Relaxed structures: Y

In pure Y, every Y atom was replaced by La, Sm, Gd or Hf. Each began in the structure of Y, and the atoms and the lattice relaxed within its symmetry.

Sm (P63/mmc), spin-polarized, relaxed in PBEsol (VASP):
{"group": "P6_3/mmc", "cell": {"a": 3.666, "c": 5.919}, "sites": [["Sm", "2c", "1/3", "2/3", 0.25]]}
